Relaxed structures: Ti3Ta3C4Si2

In Ti3Ta3C4Si2, every Ta atom was replaced by V, Nb, Mo or Hf. Each began in the structure of Ti3Ta3C4Si2, and the atoms and the lattice relaxed within its symmetry.

Ti3Ta3C4Si2 (P3m1), relaxed in AM05 (SIESTA):
{"group": "P3m1", "cell": {"a": 3.089, "c": 17.71}, "sites": [["C", "1b", "1/3", "2/3", 0.0733], ["C", "1b", "1/3", "2/3", 0.4238], ["C", "1c", "2/3", "1/3", 0.5718], ["C", "1c", "2/3", "1/3", 0.9318], ["Si", "1a", 0, 0, 0.2475], ["Si", "1a", 0, 0, 0.7521], ["Ta", "1a", 0, 0, 0.4976], ["Ta", "1b", "1/3", "2/3", 0.6407], ["Ta", "1b", "1/3", "2/3", 0.8635], ["Ti", "1a", 0, 0, 0.0019], ["Ti", "1c", "2/3", "1/3", 0.1357], ["Ti", "1c", "2/3", "1/3", 0.3603]]}

Ti3V3C4Si2 (P3m1), relaxed in PBEsol (VASP):
{"group": "P3m1", "cell": {"a": 2.979, "c": 17.119}, "sites": [["C", "1b", "1/3", "2/3", 0.0675], ["C", "1b", "1/3", "2/3", 0.4383], ["C", "1c", "2/3", "1/3", 0.5773], ["C", "1c", "2/3", "1/3", 0.918], ["Si", "1a", 0, 0, 0.2523], ["Si", "1a", 0, 0, 0.7471], ["Ti", "1a", 0, 0, 0.9927], ["Ti", "1c", "2/3", "1/3", 0.1338], ["Ti", "1c", "2/3", "1/3", 0.3714], ["V", "1a", 0, 0, 0.5074], ["V", "1b", "1/3", "2/3", 0.6379], ["V", "1b", "1/3", "2/3", 0.8563]]}

Ti3V3C4Si2 (P3m1), relaxed in AM05 (SIESTA):
{"group": "P3m1", "cell": {"a": 2.976, "c": 17.163}, "sites": [["C", "1b", "1/3", "2/3", 0.0675], ["C", "1b", "1/3", "2/3", 0.4382], ["C", "1c", "2/3", "1/3", 0.5771], ["C", "1c", "2/3", "1/3", 0.9183], ["Si", "1a", 0, 0, 0.2523], ["Si", "1a", 0, 0, 0.7471], ["Ti", "1a", 0, 0, 0.9928], ["Ti", "1c", "2/3", "1/3", 0.134], ["Ti", "1c", "2/3", "1/3", 0.3713], ["V", "1a", 0, 0, 0.5072], ["V", "1b", "1/3", "2/3", 0.6378], ["V", "1b", "1/3", "2/3", 0.8563]]}

Ti3Nb3C4Si2 (P3m1), relaxed in AM05 (SIESTA):
{"group": "P3m1", "cell": {"a": 3.092, "c": 17.777}, "sites": [["C", "1b", "1/3", "2/3", 0.0739], ["C", "1b", "1/3", "2/3", 0.4222], ["C", "1c", "2/3", "1/3", 0.5714], ["C", "1c", "2/3", "1/3", 0.9334], ["Nb", "1a", 0, 0, 0.4971], ["Nb", "1b", "1/3", "2/3", 0.6396], ["Nb", "1b", "1/3", "2/3", 0.8647], ["Si", "1a", 0, 0, 0.2474], ["Si", "1a", 0, 0, 0.7523], ["Ti", "1a", 0, 0, 0.0024], ["Ti", "1c", "2/3", "1/3", 0.1358], ["Ti", "1c", "2/3", "1/3", 0.3599]]}

Ti3Mo3C4Si2 (P3m1), relaxed in PBEsol (VASP):
{"group": "P3m1", "cell": {"a": 3.038, "c": 17.55}, "sites": [["C", "1b", "1/3", "2/3", 0.0713], ["C", "1b", "1/3", "2/3", 0.4269], ["C", "1c", "2/3", "1/3", 0.5745], ["C", "1c", "2/3", "1/3", 0.9275], ["Mo", "1a", 0, 0, 0.4983], ["Mo", "1b", "1/3", "2/3", 0.6423], ["Mo", "1b", "1/3", "2/3", 0.8617], ["Si", "1a", 0, 0, 0.2486], ["Si", "1a", 0, 0, 0.7517], ["Ti", "1a", 0, 0, 0.9982], ["Ti", "1c", "2/3", "1/3", 0.1351], ["Ti", "1c", "2/3", "1/3", 0.3639]]}

Ti3Mo3C4Si2 (P3m1), relaxed in AM05 (SIESTA):
{"group": "P3m1", "cell": {"a": 3.035, "c": 17.584}, "sites": [["C", "1b", "1/3", "2/3", 0.0711], ["C", "1b", "1/3", "2/3", 0.4269], ["C", "1c", "2/3", "1/3", 0.5745], ["C", "1c", "2/3", "1/3", 0.9276], ["Mo", "1a", 0, 0, 0.4984], ["Mo", "1b", "1/3", "2/3", 0.6423], ["Mo", "1b", "1/3", "2/3", 0.8615], ["Si", "1a", 0, 0, 0.2486], ["Si", "1a", 0, 0, 0.7517], ["Ti", "1a", 0, 0, 0.9983], ["Ti", "1c", "2/3", "1/3", 0.1352], ["Ti", "1c", "2/3", "1/3", 0.3639]]}

Ti3Hf3C4Si2 (P3m1), relaxed in AM05 (SIESTA):
{"group": "P3m1", "cell": {"a": 3.163, "c": 18.068}, "sites": [["C", "1b", "1/3", "2/3", 0.0773], ["C", "1b", "1/3", "2/3", 0.4149], ["C", "1c", "2/3", "1/3", 0.5685], ["C", "1c", "2/3", "1/3", 0.9396], ["Hf", "1a", 0, 0, 0.4923], ["Hf", "1b", "1/3", "2/3", 0.6367], ["Hf", "1b", "1/3", "2/3", 0.8716], ["Si", "1a", 0, 0, 0.246], ["Si", "1a", 0, 0, 0.7538], ["Ti", "1a", 0, 0, 0.0077], ["Ti", "1c", "2/3", "1/3", 0.136], ["Ti", "1c", "2/3", "1/3", 0.3554]]}

Ti3Mo3C4Si2 (P3m1), held on the lattice of Ti3Ta3C4Si2, relaxed in PBEsol (VASP):
{"group": "P3m1", "cell": {"a": 3.093, "c": 17.685}, "sites": [["C", "1b", "1/3", "2/3", 0.0705], ["C", "1b", "1/3", "2/3", 0.4285], ["C", "1c", "2/3", "1/3", 0.5753], ["C", "1c", "2/3", "1/3", 0.9263], ["Mo", "1a", 0, 0, 0.4995], ["Mo", "1b", "1/3", "2/3", 0.6414], ["Mo", "1b", "1/3", "2/3", 0.862], ["Si", "1a", 0, 0, 0.2489], ["Si", "1a", 0, 0, 0.7514], ["Ti", "1a", 0, 0, 0.9969], ["Ti", "1c", "2/3", "1/3", 0.1333], ["Ti", "1c", "2/3", "1/3", 0.3659]]}

Ti3Mo3C4Si2 (P3m1), held on the lattice of Ti3Ta3C4Si2, relaxed in AM05 (SIESTA):
{"group": "P3m1", "cell": {"a": 3.089, "c": 17.71}, "sites": [["C", "1b", "1/3", "2/3", 0.0704], ["C", "1b", "1/3", "2/3", 0.4285], ["C", "1c", "2/3", "1/3", 0.5752], ["C", "1c", "2/3", "1/3", 0.9265], ["Mo", "1a", 0, 0, 0.4996], ["Mo", "1b", "1/3", "2/3", 0.6414], ["Mo", "1b", "1/3", "2/3", 0.8619], ["Si", "1a", 0, 0, 0.2489], ["Si", "1a", 0, 0, 0.7514], ["Ti", "1a", 0, 0, 0.997], ["Ti", "1c", "2/3", "1/3", 0.1334], ["Ti", "1c", "2/3", "1/3", 0.3659]]}
